Relaxed structures: InGaBAs3

One point defect at a time was put into InGaBAs3: As vacancy (next to 3 B and 1 In); In vacancy; Ga interstitial. The perfect cell has 24 atoms. Its lattice was held, and the atoms relaxed.

A neutral As vacancy (next to 3 B and 1 In) in InGaBAs3 (P3m1), 24-atom cell, relaxed in PBEsol (VASP):
{"group": "P3m1", "cell": {"a": 7.779, "c": 9.763}, "sites": [["As", "1b", "1/3", "2/3", 0.2286], ["As", "1c", "2/3", "1/3", 0.5872], ["As", "3d", 0.0063, 0.5031, 0.9328], ["As", "3d", 0.1353, 0.2707, 0.5549], ["As", "3d", 0.3561, 0.178, 0.2176], ["B", "1b", "1/3", "2/3", 0.0197], ["B", "3d", 0.5008, 0.2504, 0.0269], ["Ga", "1c", "2/3", "1/3", 0.3456], ["Ga", "3d", 0.1632, 0.3265, 0.3024], ["In", "1a", 0, 0, 0.792], ["In", "3d", 0.0299, 0.515, 0.6576]]}

A neutral In vacancy in InGaBAs3 (P3m1), 24-atom cell, relaxed in PBEsol (VASP):
{"group": "P3m1", "cell": {"a": 7.779, "c": 9.763}, "sites": [["As", "1a", 0, 0, 0.9346], ["As", "1b", "1/3", "2/3", 0.2345], ["As", "1c", "2/3", "1/3", 0.5602], ["As", "3d", 0.0034, 0.5017, 0.9486], ["As", "3d", 0.1271, 0.2541, 0.574], ["As", "3d", 0.3282, 0.1641, 0.2214], ["B", "1b", "1/3", "2/3", 0.0188], ["B", "3d", 0.324, 0.162, 0.0088], ["Ga", "1c", "2/3", "1/3", 0.3101], ["Ga", "3d", 0.1649, 0.3298, 0.3267], ["In", "3d", 0.0209, 0.5104, 0.6735]]}

A neutral Ga interstitial in InGaBAs3 (P3m1), 24-atom cell, relaxed in PBEsol (VASP):
25
Lattice="3.8897 -6.7371 0 -7.7793 0 0 0 0 -9.7633" pbc="T T T"
In 0.06 -2.96 -9.261
As -3.736 -4.437 -9.209
As -2.327 -1.255 -9.218
As -5.946 -0.796 -9.077
As 0.971 -5.423 -8.728
In -3.993 -4.554 -6.575
In -2.195 -1.444 -6.606
In -5.97 -0.787 -6.474
Ga 0.271 -4.495 -6.39
As -0.024 -2.278 -5.478
As 1.937 -5.901 -5.414
As -1.804 -5.246 -5.434
As -4.25 -2.309 -5.382
Ga 1.911 -5.776 -3.009
Ga -1.936 -5.576 -3.042
Ga -4.055 -2.291 -2.992
Ga -0.016 -2.282 -2.976
As -2.052 -3.33 -2.176
As -3.854 -6.735 -2.082
As 1.874 -3.571 -2.058
As -3.979 -0.056 -2.067
B -3.45 -6.334 -0.146
B 2.113 -4.164 -0.11
B -2.189 -3.178 -0.15
B -4.038 -0.161 -0.007
